Relaxed structures: C14H16N2S6

In C14H16N2S6 at 4 GPa, every N atom was replaced by P, As or Sb. Each began in the structure of C14H16N2S6, and the atoms and the lattice relaxed at 4 GPa within its symmetry.

C14H16N2S6 (P-1), at 4 GPa, relaxed in r2SCAN+rVV10+SOC:
{"group": "P-1", "cell": {"a": 4.11, "b": 9.167, "c": 9.575, "alpha": 92.98, "beta": 99.59, "gamma": 95.94}, "sites": [["C", "2i", 0.015, 0.9518, 0.7328], ["C", "2i", 0.0454, 0.3525, 0.955], ["C", "2i", 0.068, 0.9089, 0.2229], ["C", "2i", 0.2291, 0.5735, 0.3851], ["C", "2i", 0.2526, 0.8716, 0.8042], ["C", "2i", 0.3114, 0.8693, 0.3314], ["C", "2i", 0.3806, 0.9888, 0.4362], ["H", "2i", 0.0066, 0.5557, 0.3052], ["H", "2i", 0.1346, 0.3852, 0.0667], ["H", "2i", 0.1711, 0.6034, 0.4889], ["H", "2i", 0.1866, 0.1901, 0.4507], ["H", "2i", 0.191, 0.4182, 0.8905], ["H", "2i", 0.2182, 0.6373, 0.0718], ["H", "2i", 0.348, 0.4727, 0.3872], ["H", "2i", 0.3984, 0.9279, 0.9006], ["N", "2i", 0.1805, 0.0919, 0.3948], ["S", "2i", 0.1234, 0.1654, 0.9429], ["S", "2i", 0.3332, 0.7064, 0.7537], ["S", "2i", 0.4774, 0.2869, 0.6636]]}

C14H16N2S6 (P-1), at 4 GPa, relaxed in HSE06+D3(BJ):
{"group": "P-1", "cell": {"a": 4.125, "b": 9.111, "c": 9.579, "alpha": 92.99, "beta": 99.83, "gamma": 95.77}, "sites": [["C", "2i", 0.0138, 0.9494, 0.7323], ["C", "2i", 0.0496, 0.3514, 0.9537], ["C", "2i", 0.0674, 0.911, 0.2228], ["C", "2i", 0.231, 0.5757, 0.385], ["C", "2i", 0.2504, 0.8682, 0.8036], ["C", "2i", 0.3117, 0.8706, 0.3307], ["C", "2i", 0.381, 0.9896, 0.436], ["H", "2i", 0.0081, 0.5578, 0.3058], ["H", "2i", 0.139, 0.3848, 0.0651], ["H", "2i", 0.1756, 0.606, 0.4889], ["H", "2i", 0.188, 0.191, 0.4523], ["H", "2i", 0.1949, 0.4165, 0.8895], ["H", "2i", 0.2121, 0.6372, 0.0734], ["H", "2i", 0.3482, 0.4741, 0.3873], ["H", "2i", 0.3949, 0.9246, 0.9001], ["N", "2i", 0.1823, 0.0934, 0.3952], ["S", "2i", 0.1225, 0.1635, 0.9429], ["S", "2i", 0.3316, 0.703, 0.7543], ["S", "2i", 0.4796, 0.2864, 0.665]]}

C14H16P2S6 (P-1), at 4 GPa, relaxed in r2SCAN+D3(BJ):
{"group": "P-1", "cell": {"a": 4.371, "b": 8.627, "c": 9.969, "alpha": 89.88, "beta": 80.74, "gamma": 85.46}, "sites": [["C", "2i", 0.0246, 0.3494, 0.9251], ["C", "2i", 0.037, 0.0825, 0.2507], ["C", "2i", 0.072, 0.0623, 0.7717], ["C", "2i", 0.2331, 0.4122, 0.5954], ["C", "2i", 0.2862, 0.1491, 0.173], ["C", "2i", 0.3114, 0.1024, 0.6647], ["C", "2i", 0.3902, 0.9918, 0.5597], ["H", "2i", 0.0024, 0.5987, 0.3539], ["H", "2i", 0.0401, 0.1682, 0.481], ["H", "2i", 0.0624, 0.5794, 0.1527], ["H", "2i", 0.1009, 0.6127, 0.976], ["H", "2i", 0.2495, 0.3962, 0.4861], ["H", "2i", 0.2724, 0.3556, 0.9227], ["H", "2i", 0.2996, 0.5269, 0.6185], ["H", "2i", 0.4295, 0.0778, 0.0933], ["P", "2i", 0.1878, 0.8193, 0.6033], ["S", "2i", 0.0833, 0.8447, 0.0771], ["S", "2i", 0.3928, 0.3247, 0.2017], ["S", "2i", 0.499, 0.7258, 0.3385]]}

C14H16P2S6 (P-1), at 4 GPa, relaxed in r2SCAN+rVV10+SOC:
{"group": "P-1", "cell": {"a": 4.365, "b": 8.624, "c": 9.966, "alpha": 89.74, "beta": 80.81, "gamma": 85.44}, "sites": [["C", "2i", 0.0264, 0.3495, 0.9248], ["C", "2i", 0.0376, 0.0819, 0.2505], ["C", "2i", 0.0725, 0.0625, 0.7715], ["C", "2i", 0.2333, 0.4125, 0.5951], ["C", "2i", 0.2874, 0.1484, 0.1727], ["C", "2i", 0.3121, 0.1023, 0.6646], ["C", "2i", 0.3901, 0.9919, 0.5597], ["H", "2i", 0.0026, 0.5991, 0.3544], ["H", "2i", 0.0413, 0.1685, 0.4808], ["H", "2i", 0.0599, 0.5789, 0.1533], ["H", "2i", 0.1002, 0.6126, 0.9763], ["H", "2i", 0.2502, 0.3969, 0.4855], ["H", "2i", 0.2749, 0.3553, 0.9229], ["H", "2i", 0.2993, 0.5273, 0.6185], ["H", "2i", 0.4313, 0.0769, 0.0932], ["P", "2i", 0.187, 0.8197, 0.6039], ["S", "2i", 0.0827, 0.8445, 0.0773], ["S", "2i", 0.3935, 0.3243, 0.2015], ["S", "2i", 0.4977, 0.7258, 0.3387]]}

C14H16P2S6 (P-1), at 4 GPa, relaxed in HSE06+D3(BJ):
{"group": "P-1", "cell": {"a": 4.357, "b": 8.598, "c": 9.948, "alpha": 90.23, "beta": 99.28, "gamma": 94.81}, "sites": [["C", "2i", 0.0168, 0.6511, 0.0743], ["C", "2i", 0.0367, 0.9173, 0.7485], ["C", "2i", 0.0707, 0.9388, 0.2277], ["C", "2i", 0.2345, 0.5894, 0.4038], ["C", "2i", 0.2861, 0.8503, 0.8263], ["C", "2i", 0.3114, 0.8985, 0.3346], ["C", "2i", 0.3895, 0.0084, 0.4401], ["H", "2i", 0.003, 0.4012, 0.6459], ["H", "2i", 0.0379, 0.8322, 0.5169], ["H", "2i", 0.0711, 0.4188, 0.8473], ["H", "2i", 0.1115, 0.3885, 0.0244], ["H", "2i", 0.2537, 0.6067, 0.5134], ["H", "2i", 0.2646, 0.6438, 0.0766], ["H", "2i", 0.3004, 0.4741, 0.381], ["H", "2i", 0.43, 0.9219, 0.9067], ["P", "2i", 0.1888, 0.1814, 0.398], ["S", "2i", 0.0839, 0.154, 0.9245], ["S", "2i", 0.3893, 0.675, 0.7971], ["S", "2i", 0.4998, 0.7267, 0.3359]]}

C14H16As2S6 (P-1), at 4 GPa, relaxed in r2SCAN+D3(BJ):
{"group": "P-1", "cell": {"a": 3.948, "b": 8.86, "c": 10.942, "alpha": 94.45, "beta": 100.31, "gamma": 90.66}, "sites": [["As", "2i", 0.1857, 0.2009, 0.3949], ["C", "2i", 0.0379, 0.9122, 0.7559], ["C", "2i", 0.0472, 0.6535, 0.0845], ["C", "2i", 0.0886, 0.9425, 0.232], ["C", "2i", 0.2955, 0.8475, 0.8379], ["C", "2i", 0.3084, 0.5796, 0.3717], ["C", "2i", 0.3211, 0.9002, 0.341], ["C", "2i", 0.3884, 0.0081, 0.4423], ["H", "2i", 0.0516, 0.3822, 0.0126], ["H", "2i", 0.1056, 0.5411, 0.2948], ["H", "2i", 0.1124, 0.3983, 0.8584], ["H", "2i", 0.1267, 0.8043, 0.5453], ["H", "2i", 0.2065, 0.6049, 0.4566], ["H", "2i", 0.3151, 0.6245, 0.1092], ["H", "2i", 0.4487, 0.922, 0.9115], ["H", "2i", 0.4933, 0.4899, 0.3854], ["S", "2i", 0.0153, 0.1484, 0.9155], ["S", "2i", 0.3977, 0.6669, 0.8236], ["S", "2i", 0.4343, 0.2643, 0.6607]]}

C14H16As2S6 (P-1), at 4 GPa, relaxed in rVV10:
{"group": "P-1", "cell": {"a": 3.976, "b": 8.905, "c": 11.027, "alpha": 85.66, "beta": 79.63, "gamma": 89.48}, "sites": [["As", "2i", 0.2098, 0.2034, 0.6064], ["C", "2i", 0.0195, 0.9012, 0.6588], ["C", "2i", 0.0392, 0.6532, 0.9152], ["C", "2i", 0.0532, 0.008, 0.5577], ["C", "2i", 0.0633, 0.5793, 0.6285], ["C", "2i", 0.1437, 0.9434, 0.7677], ["C", "2i", 0.2841, 0.0881, 0.7571], ["C", "2i", 0.4596, 0.1532, 0.8389], ["H", "2i", 0.0385, 0.6182, 0.0125], ["H", "2i", 0.1071, 0.5113, 0.3847], ["H", "2i", 0.1913, 0.5424, 0.7051], ["H", "2i", 0.2015, 0.3775, 0.1109], ["H", "2i", 0.2485, 0.6048, 0.5435], ["H", "2i", 0.2592, 0.6024, 0.8589], ["H", "2i", 0.4155, 0.8042, 0.4539], ["H", "2i", 0.4603, 0.9202, 0.0873], ["S", "2i", 0.0952, 0.853, 0.9156], ["S", "2i", 0.2292, 0.2643, 0.3385], ["S", "2i", 0.4238, 0.6653, 0.1758]]}

C14H16As2S6 (P-1), at 4 GPa, relaxed in r2SCAN+rVV10+SOC:
{"group": "P-1", "cell": {"a": 3.934, "b": 8.868, "c": 10.948, "alpha": 94.49, "beta": 100.21, "gamma": 90.68}, "sites": [["As", "2i", 0.1856, 0.2003, 0.3945], ["C", "2i", 0.0386, 0.9127, 0.756], ["C", "2i", 0.0473, 0.6533, 0.0847], ["C", "2i", 0.0887, 0.9422, 0.2322], ["C", "2i", 0.2965, 0.8484, 0.838], ["C", "2i", 0.3101, 0.5792, 0.3715], ["C", "2i", 0.3211, 0.9002, 0.3412], ["C", "2i", 0.3881, 0.008, 0.4423], ["H", "2i", 0.053, 0.3825, 0.0124], ["H", "2i", 0.109, 0.5395, 0.2942], ["H", "2i", 0.1132, 0.3978, 0.8578], ["H", "2i", 0.1287, 0.8034, 0.5455], ["H", "2i", 0.2044, 0.6046, 0.4559], ["H", "2i", 0.3163, 0.6237, 0.1089], ["H", "2i", 0.4505, 0.9229, 0.9116], ["H", "2i", 0.4975, 0.4903, 0.3863], ["S", "2i", 0.0133, 0.1484, 0.9154], ["S", "2i", 0.3979, 0.6676, 0.8237], ["S", "2i", 0.4326, 0.264, 0.6607]]}

C14H16As2S6 (P-1), at 4 GPa, relaxed in HSE06+D3(BJ):
{"group": "P-1", "cell": {"a": 3.933, "b": 8.812, "c": 10.917, "alpha": 85.24, "beta": 79.63, "gamma": 89.1}, "sites": [["As", "2i", 0.2113, 0.2015, 0.6043], ["C", "2i", 0.0182, 0.9011, 0.6591], ["C", "2i", 0.0418, 0.6547, 0.915], ["C", "2i", 0.0542, 0.0085, 0.5581], ["C", "2i", 0.064, 0.5812, 0.6277], ["C", "2i", 0.1428, 0.9438, 0.7685], ["C", "2i", 0.2829, 0.0883, 0.7554], ["C", "2i", 0.4595, 0.1535, 0.8376], ["H", "2i", 0.0451, 0.6176, 0.0121], ["H", "2i", 0.105, 0.5094, 0.3868], ["H", "2i", 0.1912, 0.5417, 0.7045], ["H", "2i", 0.2014, 0.3752, 0.1098], ["H", "2i", 0.2507, 0.6073, 0.5429], ["H", "2i", 0.2605, 0.6038, 0.8574], ["H", "2i", 0.4153, 0.8052, 0.4558], ["H", "2i", 0.4613, 0.9211, 0.0881], ["S", "2i", 0.0967, 0.8532, 0.9162], ["S", "2i", 0.2277, 0.2635, 0.3389], ["S", "2i", 0.4247, 0.6662, 0.1778]]}

C14H16Sb2S6 (P-1), at 4 GPa, relaxed in r2SCAN+D3(BJ):
{"group": "P-1", "cell": {"a": 4.029, "b": 8.891, "c": 11.11, "alpha": 92.47, "beta": 99.38, "gamma": 93.77}, "sites": [["C", "2i", 0.0066, 0.9027, 0.3453], ["C", "2i", 0.0137, 0.419, 0.634], ["C", "2i", 0.0418, 0.351, 0.9084], ["C", "2i", 0.0557, 0.009, 0.4433], ["C", "2i", 0.134, 0.9385, 0.2341], ["C", "2i", 0.3031, 0.0801, 0.2352], ["C", "2i", 0.4902, 0.1359, 0.1507], ["H", "2i", 0.1087, 0.3824, 0.0053], ["H", "2i", 0.1221, 0.5623, 0.2911], ["H", "2i", 0.1578, 0.5919, 0.4522], ["H", "2i", 0.178, 0.5907, 0.1287], ["H", "2i", 0.1983, 0.5142, 0.6351], ["H", "2i", 0.2559, 0.3779, 0.8638], ["H", "2i", 0.335, 0.7778, 0.5549], ["H", "2i", 0.4355, 0.9421, 0.9166], ["S", "2i", 0.0579, 0.8469, 0.0902], ["S", "2i", 0.2675, 0.2595, 0.652], ["S", "2i", 0.3661, 0.6837, 0.8448], ["Sb", "2i", 0.2484, 0.2243, 0.3864]]}

C14H16Sb2S6 (P-1), at 4 GPa, relaxed in rVV10:
{"group": "P-1", "cell": {"a": 4.088, "b": 8.912, "c": 11.153, "alpha": 91.97, "beta": 99.58, "gamma": 94.02}, "sites": [["C", "2i", 0.0056, 0.9026, 0.3451], ["C", "2i", 0.0105, 0.4194, 0.6347], ["C", "2i", 0.055, 0.0084, 0.4432], ["C", "2i", 0.0591, 0.3537, 0.9099], ["C", "2i", 0.1362, 0.9369, 0.2343], ["C", "2i", 0.3109, 0.0772, 0.2343], ["C", "2i", 0.4991, 0.1321, 0.15], ["H", "2i", 0.1269, 0.3828, 0.0073], ["H", "2i", 0.1372, 0.5701, 0.2932], ["H", "2i", 0.1499, 0.5889, 0.454], ["H", "2i", 0.1517, 0.5829, 0.1274], ["H", "2i", 0.19, 0.5177, 0.6421], ["H", "2i", 0.275, 0.3767, 0.8659], ["H", "2i", 0.3313, 0.7764, 0.5534], ["H", "2i", 0.4262, 0.9464, 0.9163], ["S", "2i", 0.0611, 0.8447, 0.0898], ["S", "2i", 0.2694, 0.2609, 0.6525], ["S", "2i", 0.3544, 0.6865, 0.8465], ["Sb", "2i", 0.2542, 0.2261, 0.3841]]}

C14H16Sb2S6 (P-1), at 4 GPa, relaxed in r2SCAN+rVV10+SOC:
{"group": "P-1", "cell": {"a": 4.019, "b": 8.894, "c": 11.113, "alpha": 92.54, "beta": 99.44, "gamma": 93.64}, "sites": [["C", "2i", 0.007, 0.9026, 0.3451], ["C", "2i", 0.0134, 0.4193, 0.6341], ["C", "2i", 0.0421, 0.3514, 0.9088], ["C", "2i", 0.0561, 0.0088, 0.4434], ["C", "2i", 0.1348, 0.9382, 0.2341], ["C", "2i", 0.304, 0.0795, 0.2352], ["C", "2i", 0.491, 0.1354, 0.1507], ["H", "2i", 0.109, 0.3826, 0.0058], ["H", "2i", 0.121, 0.5608, 0.2906], ["H", "2i", 0.1604, 0.5923, 0.4519], ["H", "2i", 0.1781, 0.5898, 0.1285], ["H", "2i", 0.1986, 0.514, 0.6341], ["H", "2i", 0.2576, 0.3778, 0.8643], ["H", "2i", 0.3339, 0.7772, 0.5547], ["H", "2i", 0.434, 0.9424, 0.9168], ["S", "2i", 0.0591, 0.8465, 0.0902], ["S", "2i", 0.2681, 0.2593, 0.6525], ["S", "2i", 0.3659, 0.6841, 0.8441], ["Sb", "2i", 0.2478, 0.2237, 0.3863]]}

C14H16Sb2S6 (P-1), at 4 GPa, relaxed in HSE06+D3(BJ):
{"group": "P-1", "cell": {"a": 4.006, "b": 8.834, "c": 11.079, "alpha": 92.65, "beta": 99.36, "gamma": 93.43}, "sites": [["C", "2i", 0.0065, 0.9031, 0.3451], ["C", "2i", 0.0121, 0.4183, 0.6336], ["C", "2i", 0.0347, 0.3504, 0.908], ["C", "2i", 0.0566, 0.0093, 0.443], ["C", "2i", 0.1356, 0.9394, 0.2337], ["C", "2i", 0.3049, 0.0805, 0.236], ["C", "2i", 0.491, 0.1373, 0.1509], ["H", "2i", 0.1002, 0.3829, 0.0049], ["H", "2i", 0.1256, 0.562, 0.2916], ["H", "2i", 0.1592, 0.5932, 0.453], ["H", "2i", 0.1873, 0.5919, 0.1299], ["H", "2i", 0.196, 0.5143, 0.6345], ["H", "2i", 0.2498, 0.3776, 0.8634], ["H", "2i", 0.3328, 0.7783, 0.5531], ["H", "2i", 0.4337, 0.9408, 0.9169], ["S", "2i", 0.0577, 0.8479, 0.0898], ["S", "2i", 0.2683, 0.2591, 0.653], ["S", "2i", 0.3696, 0.682, 0.8437], ["Sb", "2i", 0.2501, 0.2247, 0.3876]]}
